Relaxed structures: FeCo9

In FeCo9, every Co atom was replaced by Ni, Pd or Pt. Each began in the structure of FeCo9, and the atoms and the lattice relaxed within its symmetry.

FePd9 (P-6m2), held on the lattice of FeCo9, spin-polarized, relaxed in PBE (VASP):
{"group": "P-6m2", "cell": {"a": 2.49, "c": 20.291}, "sites": [["Fe", "1f", "2/3", "1/3", 0.5], ["Pd", "1c", "1/3", "2/3", 0], ["Pd", "2h", "1/3", "2/3", 0.2038], ["Pd", "2h", "1/3", "2/3", 0.4082], ["Pd", "2i", "2/3", "1/3", 0.1019], ["Pd", "2i", "2/3", "1/3", 0.3059]]}
